Relaxed structures: TiGeN2O

Shear strain was applied to TiGeN2O between [001] and [100]. The strain is the decrease of the right angle between them, in hundredths of a radian. Indices refer to the conventional cell of the ordered crystal (Cc). Only the atoms relaxed in the strained cells.

TiGeN2O (Cc), relaxed in PBE (VASP):
{"group": "Cc", "cell": {"a": 9.871, "b": 6.052, "c": 5.299, "beta": 90.09}, "sites": [["Ge", "4a", 0.1785, 0.1452, 0.1242], ["N", "4a", 0.2196, 0.1189, 0.7858], ["N", "4a", 0.2758, 0.3741, 0.2712], ["O", "4a", 0.0027, 0.1997, 0.1713], ["Ti", "4a", 0.3234, 0.3478, 0.6195]]}

TiGeN2O (Cc), +0.75% shear strain between [001] and [100], relaxed in r2SCAN (VASP):
{"group": "Cc", "cell": {"a": 9.801, "b": 6.0, "c": 5.244, "beta": 90.55}, "sites": [["Ge", "4a", 0.1778, 0.1461, 0.3754], ["N", "4a", 0.2171, 0.1189, 0.7156], ["N", "4a", 0.2778, 0.3722, 0.2318], ["O", "4a", 0.0031, 0.2042, 0.3239], ["Ti", "4a", 0.3242, 0.3464, 0.8814]]}

TiGeN2O (Cc), +0.75% shear strain between [001] and [100], relaxed in PBE (VASP):
{"group": "Cc", "cell": {"a": 9.871, "b": 6.052, "c": 5.299, "beta": 90.33}, "sites": [["Ge", "4a", 0.1786, 0.1452, 0.3753], ["N", "4a", 0.2196, 0.1189, 0.7142], ["N", "4a", 0.2758, 0.3738, 0.229], ["O", "4a", 0.0025, 0.1995, 0.3283], ["Ti", "4a", 0.3235, 0.3479, 0.8812]]}

TiGeN2O (Cc), +1.5% shear strain between [001] and [100], relaxed in r2SCAN (VASP):
{"group": "Cc", "cell": {"a": 9.802, "b": 6.0, "c": 5.244, "beta": 90.98}, "sites": [["Ge", "4a", 0.1778, 0.1461, 0.3749], ["N", "4a", 0.2172, 0.1189, 0.7156], ["N", "4a", 0.2778, 0.3719, 0.232], ["O", "4a", 0.0029, 0.2039, 0.3234], ["Ti", "4a", 0.3243, 0.3465, 0.8821]]}

TiGeN2O (Cc), +1.5% shear strain between [001] and [100], relaxed in PBE (VASP):
{"group": "Cc", "cell": {"a": 9.871, "b": 6.052, "c": 5.3, "beta": 90.76}, "sites": [["Ge", "4a", 0.1786, 0.1452, 0.3748], ["N", "4a", 0.2197, 0.119, 0.7143], ["N", "4a", 0.2757, 0.3736, 0.2292], ["O", "4a", 0.0024, 0.1992, 0.3279], ["Ti", "4a", 0.3236, 0.3481, 0.8818]]}

TiGeN2O (Cc), +2.25% shear strain between [001] and [100], relaxed in r2SCAN (VASP):
{"group": "Cc", "cell": {"a": 9.802, "b": 6.0, "c": 5.244, "beta": 91.41}, "sites": [["Ge", "4a", 0.1779, 0.1461, 0.3744], ["N", "4a", 0.2173, 0.1189, 0.7157], ["N", "4a", 0.2777, 0.3717, 0.2322], ["O", "4a", 0.0027, 0.2035, 0.3228], ["Ti", "4a", 0.3244, 0.3467, 0.8828]]}

TiGeN2O (Cc), +2.25% shear strain between [001] and [100], relaxed in PBE (VASP):
{"group": "Cc", "cell": {"a": 9.872, "b": 6.052, "c": 5.3, "beta": 91.19}, "sites": [["Ge", "4a", 0.1787, 0.1452, 0.3743], ["N", "4a", 0.2197, 0.119, 0.7144], ["N", "4a", 0.2757, 0.3734, 0.2293], ["O", "4a", 0.0022, 0.1989, 0.3274], ["Ti", "4a", 0.3237, 0.3482, 0.8825]]}
